Computed properties of La3YSi4 (Amm2)

This crystal was modelled from LaSi (Cmcm) by replacing 25% of the La by Y in an ordered pattern.

We optimised the atoms and lattice with plane-wave r2SCAN, keeping the symmetry. For comparison we relaxed it with the hybrid HISS+SOC, PBEsol and the machine-learned potential MACE-MPA-0.

Computing times, on virtual CPUs of a shared AMD EPYC server
Method | k-points | One run
r2SCAN | 9×9×6 | 2.5 min on 1 CPU
PBEsol | 9×9×6 | 1.8 min on 1 CPU
HISS+SOC | 7×7×5 | 4.2 min on 16 CPUs
MACE-MPA-0 | n/a | under 1 s on 1 CPU
One run is the wall time to compute the 8-atom cell from scratch, at fixed geometry with those k-points, plus any analysis of its bands, orbitals and charges, which differs between methods.

HISS+SOC tends to make a metal's bands too wide and its moments too large, so a GGA is often nearer to measurement. HISS is a doubly range-separated hybrid on PBE, with exact exchange only at middle range. The density of states is a broadened average over interpolated bands, and can be 20% or more from the value at the Fermi level itself.

The crystal is orthorhombic, Amm2 (No. 38), with a = 6.552 Å, b = 4.495 Å, c = 13.533 Å. Its sites are Si 4c (0.315, 0, 0.4123), 4c (0.195, 0, 0.5905); Y 2b (1/2, 0, 0.0469); La 2a (0, 0, 0.9485), 2b (1/2, 0, 0.7751), 2a (0, 0, 0.2240).

At 0 K, PBEsol finds no imaginary vibration at the zone centre. Its r2SCAN energy of mixing from LaSi and YSi in the Cmcm structure is +10 meV/atom.

Property | r2SCAN | HISS+SOC | PBEsol | MACE-MPA-0
Formation energy (eV/atom) | −0.821 | n/a | −0.810 | −0.754
Volume per atom (Å³) | 24.91 | 24.66 | 23.89 | 24.74
Bulk modulus (GPa) | 72 | n/a | 76 | 64
Density of states within 0.4 eV of E_F (states/eV per atom) | 0.65 | 0.54 | 0.68 | n/a
Shear modulus (GPa) | 51 | n/a | 51 | 44
Debye temperature from elasticity (K) | 354 | n/a | 353 | 328

It has no band gap in r2SCAN. It has none in HISS+SOC either.